Relaxed structures: MgZr3Ir2NiIn2

In MgZr3Ir2NiIn2, every Zr atom was replaced by Ti, Nb or Hf. Each began in the structure of MgZr3Ir2NiIn2, and the atoms and the lattice relaxed within its symmetry.

MgZr3Ir2NiIn2 (Amm2), relaxed in r2SCAN:
{"group": "Amm2", "cell": {"a": 3.35, "b": 13.129, "c": 7.493}, "sites": [["In", "4d", 0, 0.1281, 0.3723], ["Ir", "4d", 0, 0.1646, 0.7512], ["Mg", "2a", 0, 0, 0.9928], ["Ni", "2b", 0.5, 0, 0.2443], ["Zr", "2b", 0.5, 0, 0.6534], ["Zr", "4e", 0.5, 0.2018, 0.041]]}

MgZr3Ir2NiIn2 (Amm2), relaxed in PBEsol:
{"group": "Amm2", "cell": {"a": 3.311, "b": 13.059, "c": 7.454}, "sites": [["In", "4d", 0, 0.1292, 0.3732], ["Ir", "4d", 0, 0.1646, 0.751], ["Mg", "2a", 0, 0, 0.9911], ["Ni", "2b", 0.5, 0, 0.2454], ["Zr", "2b", 0.5, 0, 0.6504], ["Zr", "4e", 0.5, 0.2012, 0.042]]}

MgZr3Ir2NiIn2 (Amm2), relaxed in r2SCAN+rVV10:
{"group": "Amm2", "cell": {"a": 3.332, "b": 13.093, "c": 7.476}, "sites": [["In", "4d", 0, 0.1283, 0.3726], ["Ir", "4d", 0, 0.1647, 0.7511], ["Mg", "2a", 0, 0, 0.9923], ["Ni", "2b", 0.5, 0, 0.244], ["Zr", "2b", 0.5, 0, 0.6524], ["Zr", "4e", 0.5, 0.2015, 0.0417]]}

MgZr3Ir2NiIn2 (Amm2), relaxed in HSE12s:
{"group": "Amm2", "cell": {"a": 3.292, "b": 13.226, "c": 7.497}, "sites": [["In", "4d", 0, 0.1282, 0.3705], ["Ir", "4d", 0, 0.1645, 0.751], ["Mg", "2a", 0, 0, 0.9953], ["Ni", "2b", 0.5, 0, 0.2471], ["Zr", "2b", 0.5, 0, 0.6541], ["Zr", "4e", 0.5, 0.2042, 0.0399]]}

MgTi3Ir2NiIn2 (Amm2), relaxed in PBEsol:
{"group": "Amm2", "cell": {"a": 3.029, "b": 12.938, "c": 7.34}, "sites": [["In", "4d", 0, 0.1351, 0.378], ["Ir", "4d", 0, 0.163, 0.753], ["Mg", "2a", 0, 0, 0.981], ["Ni", "2b", 0.5, 0, 0.2457], ["Ti", "2b", 0.5, 0, 0.6441], ["Ti", "4e", 0.5, 0.198, 0.0433]]}

MgTi3Ir2NiIn2 (Amm2), relaxed in r2SCAN+rVV10:
{"group": "Amm2", "cell": {"a": 3.047, "b": 12.932, "c": 7.36}, "sites": [["In", "4d", 0, 0.1341, 0.3782], ["Ir", "4d", 0, 0.1631, 0.7532], ["Mg", "2a", 0, 0, 0.9812], ["Ni", "2b", 0.5, 0, 0.2431], ["Ti", "2b", 0.5, 0, 0.6456], ["Ti", "4e", 0.5, 0.198, 0.0433]]}

MgTi3Ir2NiIn2 (Amm2), relaxed in HSE06:
{"group": "Amm2", "cell": {"a": 3.044, "b": 12.959, "c": 7.369}, "sites": [["In", "4d", 0, 0.1335, 0.3773], ["Ir", "4d", 0, 0.1632, 0.7531], ["Mg", "2a", 0, 0, 0.983], ["Ni", "2b", 0.5, 0, 0.2435], ["Ti", "2b", 0.5, 0, 0.649], ["Ti", "4e", 0.5, 0.2002, 0.0415]]}

MgTi3Ir2NiIn2 (Amm2), relaxed in HSE12s:
{"group": "Amm2", "cell": {"a": 3.044, "b": 12.938, "c": 7.348}, "sites": [["In", "4d", 0, 0.1328, 0.3763], ["Ir", "4d", 0, 0.1631, 0.7531], ["Mg", "2a", 0, 0, 0.9848], ["Ni", "2b", 0.5, 0, 0.2435], ["Ti", "2b", 0.5, 0, 0.6507], ["Ti", "4e", 0.5, 0.2016, 0.0408]]}

MgNb3Ir2NiIn2 (Amm2), relaxed in PBEsol:
{"group": "Amm2", "cell": {"a": 2.948, "b": 13.08, "c": 7.615}, "sites": [["In", "4d", 0, 0.136, 0.616], ["Ir", "4d", 0, 0.1657, 0.25], ["Mg", "2a", 0, 0, 0.0293], ["Nb", "2b", 0.5, 0, 0.3669], ["Nb", "4e", 0.5, 0.1906, 0.9447], ["Ni", "2b", 0.5, 0, 0.7628]]}

MgNb3Ir2NiIn2 (Amm2), relaxed in r2SCAN+rVV10:
{"group": "Amm2", "cell": {"a": 2.965, "b": 13.096, "c": 7.633}, "sites": [["In", "4d", 0, 0.1352, 0.6165], ["Ir", "4d", 0, 0.1657, 0.2497], ["Mg", "2a", 0, 0, 0.0283], ["Nb", "2b", 0.5, 0, 0.366], ["Nb", "4e", 0.5, 0.1907, 0.9449], ["Ni", "2b", 0.5, 0, 0.764]]}

MgNb3Ir2NiIn2 (Amm2), relaxed in HSE06:
{"group": "Amm2", "cell": {"a": 2.956, "b": 13.128, "c": 7.633}, "sites": [["In", "4d", 0, 0.1347, 0.6173], ["Ir", "4d", 0, 0.1657, 0.25], ["Mg", "2a", 0, 0, 0.0262], ["Nb", "2b", 0.5, 0, 0.3635], ["Nb", "4e", 0.5, 0.1921, 0.9465], ["Ni", "2b", 0.5, 0, 0.7633]]}

MgNb3Ir2NiIn2 (Amm2), relaxed in HSE12s:
{"group": "Amm2", "cell": {"a": 2.95, "b": 13.125, "c": 7.62}, "sites": [["In", "4d", 0, 0.134, 0.6182], ["Ir", "4d", 0, 0.1656, 0.25], ["Mg", "2a", 0, 0, 0.0241], ["Nb", "2b", 0.5, 0, 0.3619], ["Nb", "4e", 0.5, 0.1932, 0.9476], ["Ni", "2b", 0.5, 0, 0.7629]]}

MgHf3Ir2NiIn2 (Amm2), relaxed in PBEsol:
{"group": "Amm2", "cell": {"a": 3.244, "b": 13.092, "c": 7.463}, "sites": [["Hf", "2b", 0.5, 0, 0.6476], ["Hf", "4e", 0.5, 0.2002, 0.0432], ["In", "4d", 0, 0.1301, 0.3737], ["Ir", "4d", 0, 0.1643, 0.7512], ["Mg", "2a", 0, 0, 0.9898], ["Ni", "2b", 0.5, 0, 0.2459]]}

MgHf3Ir2NiIn2 (Amm2), relaxed in r2SCAN+rVV10:
{"group": "Amm2", "cell": {"a": 3.254, "b": 13.113, "c": 7.479}, "sites": [["Hf", "2b", 0.5, 0, 0.649], ["Hf", "4e", 0.5, 0.2003, 0.0432], ["In", "4d", 0, 0.1294, 0.3734], ["Ir", "4d", 0, 0.1644, 0.7513], ["Mg", "2a", 0, 0, 0.9905], ["Ni", "2b", 0.5, 0, 0.2443]]}

MgHf3Ir2NiIn2 (Amm2), relaxed in HSE06:
{"group": "Amm2", "cell": {"a": 3.25, "b": 13.23, "c": 7.508}, "sites": [["Hf", "2b", 0.5, 0, 0.6509], ["Hf", "4e", 0.5, 0.2021, 0.0415], ["In", "4d", 0, 0.1292, 0.3717], ["Ir", "4d", 0, 0.1644, 0.7509], ["Mg", "2a", 0, 0, 0.9931], ["Ni", "2b", 0.5, 0, 0.247]]}

MgHf3Ir2NiIn2 (Amm2), relaxed in HSE12s:
{"group": "Amm2", "cell": {"a": 3.252, "b": 13.234, "c": 7.489}, "sites": [["Hf", "2b", 0.5, 0, 0.6527], ["Hf", "4e", 0.5, 0.2031, 0.0406], ["In", "4d", 0, 0.1287, 0.3705], ["Ir", "4d", 0, 0.1643, 0.7506], ["Mg", "2a", 0, 0, 0.9952], ["Ni", "2b", 0.5, 0, 0.248]]}

MgNb3Ir2NiIn2 (Amm2), held on the lattice of MgZr3Ir2NiIn2, relaxed in r2SCAN:
{"group": "Amm2", "cell": {"a": 3.35, "b": 13.128, "c": 7.492}, "sites": [["In", "4d", 0, 0.1347, 0.3711], ["Ir", "4d", 0, 0.1576, 0.7477], ["Mg", "2a", 0, 0, 0.9949], ["Nb", "2b", 0.5, 0, 0.6512], ["Nb", "4e", 0.5, 0.194, 0.0416], ["Ni", "2b", 0.5, 0, 0.2526]]}

MgNb3Ir2NiIn2 (Amm2), held on the lattice of MgZr3Ir2NiIn2, relaxed in PBEsol:
{"group": "Amm2", "cell": {"a": 3.312, "b": 13.059, "c": 7.454}, "sites": [["In", "4d", 0, 0.135, 0.3725], ["Ir", "4d", 0, 0.1594, 0.747], ["Mg", "2a", 0, 0, 0.9913], ["Nb", "2b", 0.5, 0, 0.6459], ["Nb", "4e", 0.5, 0.1947, 0.0455], ["Ni", "2b", 0.5, 0, 0.2522]]}

MgNb3Ir2NiIn2 (Amm2), held on the lattice of MgZr3Ir2NiIn2, relaxed in r2SCAN+rVV10:
{"group": "Amm2", "cell": {"a": 3.332, "b": 13.093, "c": 7.477}, "sites": [["In", "4d", 0, 0.1348, 0.3714], ["Ir", "4d", 0, 0.158, 0.7468], ["Mg", "2a", 0, 0, 0.9939], ["Nb", "2b", 0.5, 0, 0.6492], ["Nb", "4e", 0.5, 0.1942, 0.0438], ["Ni", "2b", 0.5, 0, 0.2522]]}

MgNb3Ir2NiIn2 (Amm2), held on the lattice of MgZr3Ir2NiIn2, relaxed in HSE06:
{"group": "Amm2", "cell": {"a": 3.292, "b": 13.225, "c": 7.516}, "sites": [["In", "4d", 0, 0.1361, 0.37], ["Ir", "4d", 0, 0.156, 0.7442], ["Mg", "2a", 0, 0, 0.9953], ["Nb", "2b", 0.5, 0, 0.651], ["Nb", "4e", 0.5, 0.1946, 0.0451], ["Ni", "2b", 0.5, 0, 0.2547]]}

MgNb3Ir2NiIn2 (Amm2), held on the lattice of MgZr3Ir2NiIn2, relaxed in HSE12s:
{"group": "Amm2", "cell": {"a": 3.292, "b": 13.226, "c": 7.497}, "sites": [["In", "4d", 0, 0.1356, 0.369], ["Ir", "4d", 0, 0.1559, 0.7441], ["Mg", "2a", 0, 0, 0.9972], ["Nb", "2b", 0.5, 0, 0.6536], ["Nb", "4e", 0.5, 0.1959, 0.0432], ["Ni", "2b", 0.5, 0, 0.256]]}
